Relaxed structures: MgTi2O5

In MgTi2O5, one Mg atom in 6 was replaced by Cu, Ag or In. All runs used one cell of 48 atoms, in which the atoms and the lattice relaxed.

Cu substituting for Mg in MgTi2O5 (Cmcm), 1 in 6, spin-polarized, relaxed in r2SCAN:
48
Lattice="5.595 4.8633 -0.0299 -5.595 4.8633 -0.0299 0 -0.0617 10.0169" pbc="T T T"
O 1.868 7.986 0.438
O 0.023 3.077 0.607
Ti -1.864 3.571 0.634
O -1.882 7.941 0.577
Ti 0.005 8.434 0.604
Ti 1.868 3.624 0.657
O 0.022 0.464 1.1
O -1.881 5.328 1.07
O 1.868 5.396 1.149
O -1.851 2.768 2.436
Mg -1.863 6.75 2.444
O -0.008 7.631 2.406
Mg 0.004 1.887 2.474
O 1.868 2.738 2.497
Cu 1.868 6.643 2.597
O -0.018 0.409 3.847
O -1.841 5.273 3.817
O 1.868 5.216 3.892
O 1.868 7.815 4.243
Ti -0.001 8.399 4.246
Ti -1.858 3.536 4.276
Ti 1.868 3.467 4.323
O -1.844 7.855 4.335
O -0.015 2.991 4.365
O -1.874 1.75 5.617
O 1.868 1.766 5.586
Ti -1.854 6.111 5.638
O 0.015 6.613 5.587
Ti -0.006 1.247 5.668
Ti 1.868 6.065 5.672
O 0.051 9.222 6.048
O -1.91 4.358 6.078
O 1.868 4.345 6.153
O -1.866 6.926 7.446
Mg -0.002 7.777 7.442
O 0.006 2.063 7.476
Mg -1.857 2.914 7.472
Mg 1.868 2.913 7.527
O 1.868 6.929 7.481
O -1.812 4.37 8.825
O -0.048 9.233 8.795
O 1.868 4.389 8.908
Ti 0.008 1.234 9.328
Ti -1.867 6.097 9.298
Ti 1.868 6.166 9.317
O -0.011 6.641 9.344
O -1.849 1.778 9.374
O 1.868 1.766 9.358

Cu substituting for Mg in MgTi2O5 (Cmcm), 1 in 6, spin-polarized, relaxed in PBEsol:
48
Lattice="5.5875 4.8562 -0.032 -5.5875 4.8562 -0.032 0 -0.0661 9.9938" pbc="T T T"
O 1.865 7.981 0.417
O 0.02 3.075 0.605
Ti -1.864 3.566 0.622
O -1.877 7.931 0.573
Ti 0.007 8.422 0.59
Ti 1.865 3.621 0.652
O 0.023 0.464 1.098
O -1.88 5.32 1.066
O 1.865 5.395 1.15
O -1.861 2.774 2.427
Mg -1.857 6.749 2.435
O 0.005 7.63 2.395
Mg 0 1.893 2.467
O 1.865 2.748 2.488
Cu 1.865 6.631 2.601
O -0.019 0.405 3.836
O -1.837 5.261 3.804
O 1.865 5.207 3.88
O 1.865 7.797 4.238
Ti -0.002 8.381 4.236
Ti -1.855 3.525 4.268
Ti 1.865 3.459 4.317
O -1.841 7.841 4.323
O -0.016 2.984 4.355
Ti -0.005 1.241 5.646
O -1.87 1.743 5.596
O 1.865 1.76 5.564
Ti -1.852 6.098 5.614
O 0.013 6.6 5.564
Ti 1.865 6.054 5.653
O 0.056 9.204 6.029
O -1.913 4.348 6.061
O 1.865 4.334 6.137
O -1.865 6.898 7.425
Mg -0.003 7.752 7.421
O 0.008 2.042 7.457
Mg -1.854 2.896 7.453
Mg 1.865 2.897 7.511
O 1.865 6.902 7.46
O -1.807 4.361 8.801
O -0.05 9.218 8.769
O 1.865 4.381 8.889
Ti 0.008 1.23 9.313
O 1.865 1.764 9.346
Ti -1.865 6.086 9.281
Ti 1.865 6.155 9.304
O -0.012 6.628 9.322
O -1.845 1.771 9.354

Ag substituting for Mg in MgTi2O5 (Cmcm), 1 in 6, spin-polarized, relaxed in r2SCAN:
{"group": "Amm2", "cell": {"a": 10.091, "b": 11.194, "c": 9.798}, "sites": [["Ag", "2a", 0, 0, 0.5137], ["Mg", "2b", 0.5, 0, 0.1338], ["Mg", "4d", 0, 0.1636, 0.0286], ["Mg", "4e", 0.5, 0.1663, 0.6396], ["O", "2a", 0, 0, 0.1183], ["O", "2b", 0.5, 0, 0.5503], ["O", "4c", 0.1466, 0, 0.3726], ["O", "4c", 0.1849, 0, 0.6496], ["O", "4c", 0.3152, 0, 0.0183], ["O", "4c", 0.3671, 0, 0.2854], ["O", "4d", 0, 0.1835, 0.6376], ["O", "4e", 0.5, 0.1683, 0.0491], ["O", "8f", 0.1389, 0.1677, 0.8825], ["O", "8f", 0.1953, 0.1657, 0.1446], ["O", "8f", 0.3124, 0.1649, 0.5199], ["O", "8f", 0.3625, 0.1678, 0.7872], ["Ti", "4c", 0.1892, 0, 0.1922], ["Ti", "4c", 0.3214, 0, 0.4627], ["Ti", "8f", 0.1815, 0.1681, 0.7031], ["Ti", "8f", 0.3188, 0.1689, 0.9659]]}

Ag substituting for Mg in MgTi2O5 (Cmcm), 1 in 6, spin-polarized, relaxed in PBEsol:
{"group": "Amm2", "cell": {"a": 10.065, "b": 11.185, "c": 9.777}, "sites": [["Ag", "2a", 0, 0, 0.514], ["Mg", "2b", 0.5, 0, 0.1331], ["Mg", "4d", 0, 0.1637, 0.0295], ["Mg", "4e", 0.5, 0.1666, 0.6384], ["O", "2a", 0, 0, 0.1202], ["O", "2b", 0.5, 0, 0.5493], ["O", "4c", 0.1462, 0, 0.3732], ["O", "4c", 0.1853, 0, 0.6489], ["O", "4c", 0.3143, 0, 0.0185], ["O", "4c", 0.3669, 0, 0.2858], ["O", "4d", 0, 0.1829, 0.6386], ["O", "4e", 0.5, 0.168, 0.0478], ["O", "8f", 0.1388, 0.1673, 0.8823], ["O", "8f", 0.1952, 0.1658, 0.1447], ["O", "8f", 0.3118, 0.1651, 0.52], ["O", "8f", 0.3626, 0.1679, 0.7871], ["Ti", "4c", 0.1895, 0, 0.1924], ["Ti", "4c", 0.3207, 0, 0.4633], ["Ti", "8f", 0.1821, 0.1681, 0.7026], ["Ti", "8f", 0.318, 0.1688, 0.9658]]}

In substituting for Mg in MgTi2O5 (Cmcm), 1 in 6, spin-polarized, relaxed in r2SCAN:
{"group": "Amm2", "cell": {"a": 10.102, "b": 11.221, "c": 9.77}, "sites": [["In", "2a", 0, 0, 0.5277], ["Mg", "2b", 0.5, 0, 0.1366], ["Mg", "4d", 0, 0.1663, 0.0278], ["Mg", "4e", 0.5, 0.1671, 0.6379], ["O", "2a", 0, 0, 0.1157], ["O", "2b", 0.5, 0, 0.5511], ["O", "4c", 0.1419, 0, 0.3756], ["O", "4c", 0.1895, 0, 0.6486], ["O", "4c", 0.3118, 0, 0.0207], ["O", "4c", 0.3644, 0, 0.2858], ["O", "4d", 0, 0.1702, 0.6181], ["O", "4e", 0.5, 0.1662, 0.0504], ["O", "8f", 0.1384, 0.1688, 0.8802], ["O", "8f", 0.189, 0.1671, 0.146], ["O", "8f", 0.3147, 0.1662, 0.5199], ["O", "8f", 0.3637, 0.1669, 0.7877], ["Ti", "4c", 0.1857, 0, 0.1942], ["Ti", "4c", 0.3223, 0, 0.4646], ["Ti", "8f", 0.1886, 0.1688, 0.7036], ["Ti", "8f", 0.3181, 0.1678, 0.9681]]}

In substituting for Mg in MgTi2O5 (Cmcm), 1 in 6, spin-polarized, relaxed in PBEsol:
{"group": "Amm2", "cell": {"a": 10.084, "b": 11.205, "c": 9.752}, "sites": [["In", "2a", 0, 0, 0.5283], ["Mg", "2b", 0.5, 0, 0.1358], ["Mg", "4d", 0, 0.1664, 0.0287], ["Mg", "4e", 0.5, 0.1673, 0.6369], ["O", "2a", 0, 0, 0.1176], ["O", "2b", 0.5, 0, 0.5499], ["O", "4c", 0.142, 0, 0.3757], ["O", "4c", 0.1909, 0, 0.6485], ["O", "4c", 0.3114, 0, 0.0207], ["O", "4c", 0.3643, 0, 0.286], ["O", "4d", 0, 0.1699, 0.6198], ["O", "4e", 0.5, 0.1661, 0.0489], ["O", "8f", 0.1385, 0.1687, 0.8801], ["O", "8f", 0.1893, 0.1672, 0.146], ["O", "8f", 0.3144, 0.1662, 0.5198], ["O", "8f", 0.364, 0.1669, 0.7879], ["Ti", "4c", 0.1861, 0, 0.1942], ["Ti", "4c", 0.3218, 0, 0.4648], ["Ti", "8f", 0.1893, 0.1687, 0.7033], ["Ti", "8f", 0.3174, 0.1677, 0.968]]}
